Relaxed structures: CeScSb

One point defect at a time was put into CeScSb: Sc vacancy; Sc interstitial. The perfect cell has 30 atoms. Its lattice was held, and the atoms relaxed.

CeScSb (I4/mmm), spin-polarized, relaxed in PBEsol:
{"group": "I4/mmm", "cell": {"a": 4.403, "c": 16.246}, "sites": [["Ce", "4e", 0, 0, 0.1741], ["Sb", "4e", 0, 0, 0.3724], ["Sc", "4c", 0, 0.5, 0]]}

A neutral Sc vacancy in CeScSb (I4/mmm), 30-atom cell, spin-polarized, relaxed in PBEsol:
{"group": "C2/m", "cell": {"a": 13.925, "b": 16.246, "c": 9.847, "beta": 135.0}, "sites": [["Ce", "4h", 0, 0.325, 0.5], ["Ce", "8j", 0.0959, 0.1773, 0.2946], ["Ce", "8j", 0.1964, 0.3299, 0.0945], ["Sb", "4h", 0, 0.126, 0.5], ["Sb", "8j", 0.1065, 0.3762, 0.3109], ["Sb", "8j", 0.2044, 0.1324, 0.1045], ["Sc", "2b", 0, 0.5, 0], ["Sc", "4i", 0.0837, 0, 0.8164], ["Sc", "4i", 0.0874, 0.5, 0.7632], ["Sc", "4i", 0.1989, 0, 0.6126], ["Sc", "4i", 0.2484, 0, 0.3496]]}
